Crystal record: WHf3O8 (P-6m2)

WHf3O8 was built from WMo3S8 (P3m1) by replacing Mo by Hf, then replacing S by O.

Method
The geometry is from r2SCAN+rVV10 (our DFT code, 500 eV cutoff) under symmetry constraints. Values from rVV10 (our DFT code) follow a separate relaxation.

Computing times, on virtual CPUs of a shared AMD EPYC server
Method | k-points | One run
r2SCAN+rVV10 (our DFT code) | 10×10×1 | 41 s on 1 CPU
rVV10 (our DFT code) | 10×10×1 | 24 s on 1 CPU
rSCAN (VASP) | 10×10×1 | not given
r2SCAN-L (VASP) | 10×10×1 | not given
One run is the wall time to compute the 12-atom cell from scratch, at fixed geometry with those k-points, plus any analysis of its bands, orbitals and charges, which differs between methods.

A machine-learned potential finds that this structure, once disturbed, distorts and gains at least 351 meV per atom.

Structure
The crystal is hexagonal, P-6m2 (No. 187), with a = 3.025 Å, c = 18.890 Å. Its sites are O 2i (2/3, 1/3, 0.3106), 2i (2/3, 1/3, 0.1876), 2g (0, 0, 0.4378), 2g (0, 0, 0.0615); Hf 1e (2/3, 1/3, 0), 2g (0, 0, 0.2490); W 1f (2/3, 1/3, 1/2). Hf has 6 O at 2.10 Å; W has 6 O at 2.10 Å.

Stability
At 0 K, r2SCAN+rVV10 finds no imaginary vibration at the zone centre, though rVV10 finds it unstable, with imaginary vibration at the zone centre (down to 46i cm⁻¹).

Properties
Property | r2SCAN+rVV10 | rVV10
Formation energy (eV/atom) | −2.668 | −2.566
Volume per atom (Å³) | 12.47 | 12.86
Highest TO phonon at Γ (cm⁻¹) | 733 | 695

It has no band gap in r2SCAN+rVV10.